Computed properties of Ge2SnS3 (Pmmn)

This crystal was built from Pb2SnS3 (Pmmn) by replacing Pb by Ge.

Method
Structure relaxed by r2SCAN in the program VASP. Also run on that structure: the hybrid HSE06 (VASP). Relaxed separately: PBEsol (VASP) and the machine-learned potential PET-OMAD-S.

Computing times, on virtual CPUs of a shared Intel Xeon server
Method | k-points | One run
r2SCAN (VASP) | 8×3×6 | 4.6 min on 4 CPUs
PBEsol (VASP) | 8×3×6 | 2.7 min on 4 CPUs
LAK (VASP) | 8×3×6 | 7.9 min on 1 CPU
TASK (VASP) | 8×3×6 | 5.9 min on 4 CPUs
HSE06 (VASP) | 8×4×6 | 2.1 h on 16 CPUs
PET-OMAD-S | n/a | under 1 s on 1 CPU
One run is the wall time to compute the 12-atom cell from scratch, at fixed geometry with those k-points, plus any analysis of its bands, orbitals and charges, which differs between methods. HSE06 (VASP) takes its exact exchange from every second k-point along each axis.

A machine-learned potential finds that this structure, once disturbed, distorts and gains at least 43 meV per atom. The formation energy's elemental references include the S8 molecule.

Structure
The crystal is orthorhombic, Pmmn (No. 59, origin choice 1), with a = 3.943 Å, b = 11.828 Å, c = 6.064 Å. Its sites are S 2a (0, 0, 0.162), 4e (0, 0.3245, 0.203); Sn 2a (0, 0, 0.736); Ge 4e (0, 0.3407, 0.816). Sn has 5 S at 2.58 to 2.89 Å; Ge has 5 S at 2.35 to 2.78 Å.

Stability
At 0 K, PET-OMAD-S finds it unstable, with imaginary vibration at the zone centre (down to 78i cm⁻¹).

Properties
Band gap (eV): r2SCAN gives 0.87, HSE06 gives 1.20
Formation energy (eV/atom): r2SCAN gives −0.253, PBEsol gives −0.319, PET-OMAD-S gives −0.329
Volume per atom (Å³): r2SCAN gives 23.57, PBEsol gives 21.14, PET-OMAD-S gives 21.05
Harmonic-mean electron mass (m_e): r2SCAN gives 0.309

In r2SCAN the gap is nearly direct; the valence edge is mainly S p and Ge s; the conduction edge is mainly Ge p and Sn p. Local-orbital AM05 in the program SIESTA disagrees on the band gap, giving 0.18 eV. The hybrid M06-HF in the program VASP has no result, as it failed a test of convergence.